Relaxed structures: Cd2STe

One point defect at a time was put into Cd2STe: Te-on-S antisite; Cd vacancy (next to 1 S and 3 Te). The perfect cell has 28 atoms. Its lattice was held, and the atoms relaxed.

A neutral Te-on-S antisite in Cd2STe (R3m), 28-atom cell, relaxed in PBEsol (GPAW):
{"group": "R3", "cell": {"a": 11.479, "c": 21.36}, "sites": [["Cd", "3a", 0, 0, 0.1503], ["Cd", "3a", 0, 0, 0.6453], ["Cd", "9b", 0.0438, 0.239, 0.818], ["Cd", "9b", 0.0495, 0.2384, 0.3013], ["Cd", "9b", 0.1276, 0.7183, 0.1485], ["Cd", "9b", 0.1443, 0.7144, 0.6323], ["S", "9b", 0.0447, 0.2333, 0.184], ["S", "9b", 0.144, 0.7093, 0.5154], ["Te", "3a", 0, 0, 0.0196], ["Te", "3a", 0, 0, 0.5167], ["Te", "9b", 0.0496, 0.2439, 0.6882], ["Te", "9b", 0.1414, 0.716, 0.0183]]}

A neutral Cd vacancy (next to 1 S and 3 Te) in Cd2STe (R3m), 28-atom cell, spin-polarized, relaxed in PBEsol (GPAW):
{"group": "R3", "cell": {"a": 11.479, "c": 21.36}, "sites": [["Cd", "3a", 0, 0, 0.1519], ["Cd", "9b", 0.0489, 0.2372, 0.8153], ["Cd", "9b", 0.0578, 0.2503, 0.3007], ["Cd", "9b", 0.1463, 0.7317, 0.6356], ["Cd", "9b", 0.1517, 0.7107, 0.1524], ["S", "3a", 0, 0, 0.5247], ["S", "9b", 0.0475, 0.2398, 0.1825], ["S", "9b", 0.1424, 0.717, 0.5175], ["Te", "3a", 0, 0, 0.0186], ["Te", "9b", 0.0346, 0.1937, 0.6838], ["Te", "9b", 0.146, 0.7229, 0.0192]]}
